Relaxed structures: Ir2Si

In Ir2Si at 20 GPa, every Ir atom was replaced by Pd or Pt. Each began in the structure of Ir2Si, and the atoms and the lattice relaxed at 20 GPa within its symmetry.

Ir2Si (P63/mmc), at 20 GPa, relaxed in AM05 (VASP):
{"group": "P6_3/mmc", "cell": {"a": 4.081, "c": 5.28}, "sites": [["Ir", "2a", 0, 0, 0], ["Ir", "2c", "1/3", "2/3", 0.25], ["Si", "2d", "1/3", "2/3", 0.75]]}

Ir2Si (P63/mmc), at 20 GPa, relaxed in rSCAN (VASP):
{"group": "P6_3/mmc", "cell": {"a": 4.097, "c": 5.329}, "sites": [["Ir", "2a", 0, 0, 0], ["Ir", "2c", "1/3", "2/3", 0.25], ["Si", "2d", "1/3", "2/3", 0.75]]}

Pd2Si (P63/mmc), at 20 GPa, relaxed in AM05 (VASP):
{"group": "P6_3/mmc", "cell": {"a": 4.076, "c": 5.288}, "sites": [["Pd", "2a", 0, 0, 0], ["Pd", "2c", "1/3", "2/3", 0.25], ["Si", "2d", "1/3", "2/3", 0.75]]}

Pd2Si (P63/mmc), at 20 GPa, relaxed in rSCAN (VASP):
{"group": "P6_3/mmc", "cell": {"a": 4.094, "c": 5.356}, "sites": [["Pd", "2a", 0, 0, 0], ["Pd", "2c", "1/3", "2/3", 0.25], ["Si", "2d", "1/3", "2/3", 0.75]]}

Pd2Si (P63/mmc), at 20 GPa, relaxed in LDA (SIESTA):
{"group": "P6_3/mmc", "cell": {"a": 4.063, "c": 5.263}, "sites": [["Pd", "2a", 0, 0, 0], ["Pd", "2c", "1/3", "2/3", 0.25], ["Si", "2d", "1/3", "2/3", 0.75]]}

Pt2Si (P63/mmc), at 20 GPa, relaxed in r2SCAN (VASP) (doubtful):
{"group": "P6_3/mmc", "cell": {"a": 4.049, "c": 5.765}, "sites": [["Pt", "2a", 0, 0, 0], ["Pt", "2c", "1/3", "2/3", 0.25], ["Si", "2d", "1/3", "2/3", 0.75]]}

Pt2Si (P63/mmc), at 20 GPa, relaxed in PBEsol (GPAW):
{"group": "P6_3/mmc", "cell": {"a": 4.115, "c": 5.479}, "sites": [["Pt", "2a", 0, 0, 0], ["Pt", "2c", "1/3", "2/3", 0.25], ["Si", "2d", "1/3", "2/3", 0.75]]}

Pt2Si (P63/mmc), at 20 GPa, relaxed in AM05 (VASP):
{"group": "P6_3/mmc", "cell": {"a": 4.105, "c": 5.453}, "sites": [["Pt", "2a", 0, 0, 0], ["Pt", "2c", "1/3", "2/3", 0.25], ["Si", "2d", "1/3", "2/3", 0.75]]}

Pt2Si (P63/mmc), at 20 GPa, relaxed in rSCAN (VASP):
{"group": "P6_3/mmc", "cell": {"a": 4.045, "c": 5.784}, "sites": [["Pt", "2a", 0, 0, 0], ["Pt", "2c", "1/3", "2/3", 0.25], ["Si", "2d", "1/3", "2/3", 0.75]]}

Pt2Si (P63/mmc), at 20 GPa, relaxed in LDA (SIESTA):
{"group": "P6_3/mmc", "cell": {"a": 4.105, "c": 5.431}, "sites": [["Pt", "2a", 0, 0, 0], ["Pt", "2c", "1/3", "2/3", 0.25], ["Si", "2d", "1/3", "2/3", 0.75]]}
